Relaxed structures: ZrAu2Al

Biaxial strain was applied to ZrAu2Al in the (0001) plane. Positive strain is tensile. Indices refer to the conventional cell of the ordered crystal (P63/mmc). The atoms and the rest of the lattice relaxed, so that the only stress is the imposed one.

ZrAu2Al (P63/mmc), relaxed in PBEsol (Quantum ESPRESSO):
{"group": "P6_3/mmc", "cell": {"a": 4.407, "c": 8.612}, "sites": [["Al", "2a", 0, 0, 0], ["Au", "4f", "1/3", "2/3", 0.5885], ["Zr", "2c", "1/3", "2/3", 0.25]]}

ZrAu2Al (P63/mmc), relaxed in LDA (VASP):
{"group": "P6_3/mmc", "cell": {"a": 4.382, "c": 8.57}, "sites": [["Al", "2a", 0, 0, 0], ["Au", "4f", "1/3", "2/3", 0.5884], ["Zr", "2c", "1/3", "2/3", 0.25]]}

ZrAu2Al (P63/mmc), relaxed in SOGGA (VASP):
{"group": "P6_3/mmc", "cell": {"a": 4.399, "c": 8.573}, "sites": [["Al", "2a", 0, 0, 0], ["Au", "4f", "1/3", "2/3", 0.5882], ["Zr", "2c", "1/3", "2/3", 0.25]]}

ZrAu2Al (P63/mmc), -0.8% biaxial strain in the (0001) plane, relaxed in r2SCAN (VASP):
{"group": "P6_3/mmc", "cell": {"a": 4.386, "c": 8.801}, "sites": [["Al", "2a", 0, 0, 0], ["Au", "4f", "1/3", "2/3", 0.5896], ["Zr", "2c", "1/3", "2/3", 0.25]]}

ZrAu2Al (P63/mmc), -0.8% biaxial strain in the (0001) plane, relaxed in PBEsol (Quantum ESPRESSO):
{"group": "P6_3/mmc", "cell": {"a": 4.372, "c": 8.672}, "sites": [["Al", "2a", 0, 0, 0], ["Au", "4f", "1/3", "2/3", 0.5889], ["Zr", "2c", "1/3", "2/3", 0.25]]}

ZrAu2Al (P63/mmc), -0.8% biaxial strain in the (0001) plane, relaxed in SOGGA (VASP):
{"group": "P6_3/mmc", "cell": {"a": 4.364, "c": 8.63}, "sites": [["Al", "2a", 0, 0, 0], ["Au", "4f", "1/3", "2/3", 0.5886], ["Zr", "2c", "1/3", "2/3", 0.25]]}

ZrAu2Al (P63/mmc), -0.8% biaxial strain in the (0001) plane, relaxed in LDA (SIESTA):
{"group": "P6_3/mmc", "cell": {"a": 4.335, "c": 8.651}, "sites": [["Al", "2a", 0, 0, 0], ["Au", "4f", "1/3", "2/3", 0.5887], ["Zr", "2c", "1/3", "2/3", 0.25]]}

ZrAu2Al (P63/mmc), -1.6% biaxial strain in the (0001) plane, relaxed in r2SCAN (VASP):
{"group": "P6_3/mmc", "cell": {"a": 4.351, "c": 8.888}, "sites": [["Al", "2a", 0, 0, 0], ["Au", "4f", "1/3", "2/3", 0.5904], ["Zr", "2c", "1/3", "2/3", 0.25]]}

ZrAu2Al (P63/mmc), -1.6% biaxial strain in the (0001) plane, relaxed in PBEsol (Quantum ESPRESSO):
{"group": "P6_3/mmc", "cell": {"a": 4.336, "c": 8.741}, "sites": [["Al", "2a", 0, 0, 0], ["Au", "4f", "1/3", "2/3", 0.5895], ["Zr", "2c", "1/3", "2/3", 0.25]]}

ZrAu2Al (P63/mmc), -1.6% biaxial strain in the (0001) plane, relaxed in SOGGA (VASP):
{"group": "P6_3/mmc", "cell": {"a": 4.329, "c": 8.695}, "sites": [["Al", "2a", 0, 0, 0], ["Au", "4f", "1/3", "2/3", 0.5891], ["Zr", "2c", "1/3", "2/3", 0.25]]}

ZrAu2Al (P63/mmc), -1.6% biaxial strain in the (0001) plane, relaxed in LDA (SIESTA):
{"group": "P6_3/mmc", "cell": {"a": 4.3, "c": 8.72}, "sites": [["Al", "2a", 0, 0, 0], ["Au", "4f", "1/3", "2/3", 0.5894], ["Zr", "2c", "1/3", "2/3", 0.25]]}

ZrAu2Al (P63/mmc), -2.4% biaxial strain in the (0001) plane, relaxed in r2SCAN (VASP):
{"group": "P6_3/mmc", "cell": {"a": 4.315, "c": 8.985}, "sites": [["Al", "2a", 0, 0, 0], ["Au", "4f", "1/3", "2/3", 0.5912], ["Zr", "2c", "1/3", "2/3", 0.25]]}

ZrAu2Al (P63/mmc), -2.4% biaxial strain in the (0001) plane, relaxed in PBEsol (Quantum ESPRESSO):
{"group": "P6_3/mmc", "cell": {"a": 4.301, "c": 8.822}, "sites": [["Al", "2a", 0, 0, 0], ["Au", "4f", "1/3", "2/3", 0.5901], ["Zr", "2c", "1/3", "2/3", 0.25]]}

ZrAu2Al (P63/mmc), -2.4% biaxial strain in the (0001) plane, relaxed in LDA (VASP):
{"group": "P6_3/mmc", "cell": {"a": 4.277, "c": 8.787}, "sites": [["Al", "2a", 0, 0, 0], ["Au", "4f", "1/3", "2/3", 0.5901], ["Zr", "2c", "1/3", "2/3", 0.25]]}

ZrAu2Al (P63/mmc), -2.4% biaxial strain in the (0001) plane, relaxed in SOGGA (VASP):
{"group": "P6_3/mmc", "cell": {"a": 4.294, "c": 8.769}, "sites": [["Al", "2a", 0, 0, 0], ["Au", "4f", "1/3", "2/3", 0.5896], ["Zr", "2c", "1/3", "2/3", 0.25]]}

ZrAu2Al (P63/mmc), -2.4% biaxial strain in the (0001) plane, other dimensions held, relaxed in r2SCAN (VASP):
{"group": "P6_3/mmc", "cell": {"a": 4.315, "c": 8.729}, "sites": [["Al", "2a", 0, 0, 0], ["Au", "4f", "1/3", "2/3", 0.5896], ["Zr", "2c", "1/3", "2/3", 0.25]]}

ZrAu2Al (P63/mmc), -2.4% biaxial strain in the (0001) plane, other dimensions held, relaxed in PBEsol (Quantum ESPRESSO):
{"group": "P6_3/mmc", "cell": {"a": 4.301, "c": 8.612}, "sites": [["Al", "2a", 0, 0, 0], ["Au", "4f", "1/3", "2/3", 0.5891], ["Zr", "2c", "1/3", "2/3", 0.25]]}

ZrAu2Al (P63/mmc), -2.4% biaxial strain in the (0001) plane, other dimensions held, relaxed in SOGGA (VASP):
{"group": "P6_3/mmc", "cell": {"a": 4.294, "c": 8.573}, "sites": [["Al", "2a", 0, 0, 0], ["Au", "4f", "1/3", "2/3", 0.5887], ["Zr", "2c", "1/3", "2/3", 0.25]]}

ZrAu2Al (P63/mmc), -2.4% biaxial strain in the (0001) plane, other dimensions held, relaxed in LDA (SIESTA):
{"group": "P6_3/mmc", "cell": {"a": 4.265, "c": 8.585}, "sites": [["Al", "2a", 0, 0, 0], ["Au", "4f", "1/3", "2/3", 0.589], ["Zr", "2c", "1/3", "2/3", 0.25]]}
